Relaxed structures: Mg2Pb5S5Se2

In Mg2Pb5S5Se2, every Pb atom was replaced by Cd or Sn. Each began in the structure of Mg2Pb5S5Se2, and the atoms and the lattice relaxed within its symmetry.

Mg2Pb5S5Se2 (R3m), relaxed in r2SCAN:
{"group": "R3m", "cell": {"a": 4.098, "c": 71.712}, "sites": [["Mg", "3a", 0, 0, 0.2884], ["Mg", "3a", 0, 0, 0.9978], ["Pb", "3a", 0, 0, 0.1413], ["Pb", "3a", 0, 0, 0.4252], ["Pb", "3a", 0, 0, 0.5773], ["Pb", "3a", 0, 0, 0.7089], ["Pb", "3a", 0, 0, 0.8611], ["S", "3a", 0, 0, 0.067], ["S", "3a", 0, 0, 0.2192], ["S", "3a", 0, 0, 0.35], ["S", "3a", 0, 0, 0.7833], ["S", "3a", 0, 0, 0.9361], ["Se", "3a", 0, 0, 0.5012], ["Se", "3a", 0, 0, 0.6431]]}

Mg2Pb5S5Se2 (R3m), relaxed in PBEsol:
{"group": "R3m", "cell": {"a": 4.062, "c": 70.816}, "sites": [["Mg", "3a", 0, 0, 0.2882], ["Mg", "3a", 0, 0, 0.998], ["Pb", "3a", 0, 0, 0.1413], ["Pb", "3a", 0, 0, 0.4252], ["Pb", "3a", 0, 0, 0.5772], ["Pb", "3a", 0, 0, 0.709], ["Pb", "3a", 0, 0, 0.8611], ["S", "3a", 0, 0, 0.0671], ["S", "3a", 0, 0, 0.2191], ["S", "3a", 0, 0, 0.3502], ["S", "3a", 0, 0, 0.7833], ["S", "3a", 0, 0, 0.936], ["Se", "3a", 0, 0, 0.5012], ["Se", "3a", 0, 0, 0.6431]]}

Mg2Cd5S5Se2 (R3m), relaxed in PBEsol:
{"group": "R3m", "cell": {"a": 3.825, "c": 65.653}, "sites": [["Cd", "3a", 0, 0, 0.1411], ["Cd", "3a", 0, 0, 0.4271], ["Cd", "3a", 0, 0, 0.5733], ["Cd", "3a", 0, 0, 0.7131], ["Cd", "3a", 0, 0, 0.8592], ["Mg", "3a", 0, 0, 0.0006], ["Mg", "3a", 0, 0, 0.2858], ["S", "3a", 0, 0, 0.07], ["S", "3a", 0, 0, 0.2163], ["S", "3a", 0, 0, 0.3558], ["S", "3a", 0, 0, 0.7841], ["S", "3a", 0, 0, 0.9305], ["Se", "3a", 0, 0, 0.5002], ["Se", "3a", 0, 0, 0.6431]]}

Mg2Sn5S5Se2 (R3m), unstable to distortion according to a learned potential, relaxed in PBEsol:
{"group": "R3m", "cell": {"a": 3.988, "c": 69.398}, "sites": [["Mg", "3a", 0, 0, 0.2876], ["Mg", "3a", 0, 0, 0.9987], ["S", "3a", 0, 0, 0.068], ["S", "3a", 0, 0, 0.2184], ["S", "3a", 0, 0, 0.3517], ["S", "3a", 0, 0, 0.7834], ["S", "3a", 0, 0, 0.9345], ["Se", "3a", 0, 0, 0.5009], ["Se", "3a", 0, 0, 0.6431], ["Sn", "3a", 0, 0, 0.1412], ["Sn", "3a", 0, 0, 0.4258], ["Sn", "3a", 0, 0, 0.576], ["Sn", "3a", 0, 0, 0.7103], ["Sn", "3a", 0, 0, 0.8605]]}

Mg2Sn5S5Se2 (R3m), held on the lattice of Mg2Pb5S5Se2, relaxed in r2SCAN:
{"group": "R3m", "cell": {"a": 4.098, "c": 71.702}, "sites": [["Mg", "3a", 0, 0, 0.0015], ["Mg", "3a", 0, 0, 0.7125], ["S", "3a", 0, 0, 0.0654], ["S", "3a", 0, 0, 0.2163], ["S", "3a", 0, 0, 0.6482], ["S", "3a", 0, 0, 0.7817], ["S", "3a", 0, 0, 0.9318], ["Se", "3a", 0, 0, 0.3568], ["Se", "3a", 0, 0, 0.4991], ["Sn", "3a", 0, 0, 0.1397], ["Sn", "3a", 0, 0, 0.2897], ["Sn", "3a", 0, 0, 0.4242], ["Sn", "3a", 0, 0, 0.5742], ["Sn", "3a", 0, 0, 0.8588]]}

Mg2Sn5S5Se2 (R3m), held on the lattice of Mg2Pb5S5Se2, relaxed in PBEsol:
{"group": "R3m", "cell": {"a": 4.063, "c": 70.796}, "sites": [["Mg", "3a", 0, 0, 0.2875], ["Mg", "3a", 0, 0, 0.9987], ["S", "3a", 0, 0, 0.0682], ["S", "3a", 0, 0, 0.2181], ["S", "3a", 0, 0, 0.352], ["S", "3a", 0, 0, 0.7836], ["S", "3a", 0, 0, 0.9343], ["Se", "3a", 0, 0, 0.5008], ["Se", "3a", 0, 0, 0.6431], ["Sn", "3a", 0, 0, 0.1412], ["Sn", "3a", 0, 0, 0.4259], ["Sn", "3a", 0, 0, 0.5757], ["Sn", "3a", 0, 0, 0.7105], ["Sn", "3a", 0, 0, 0.8604]]}
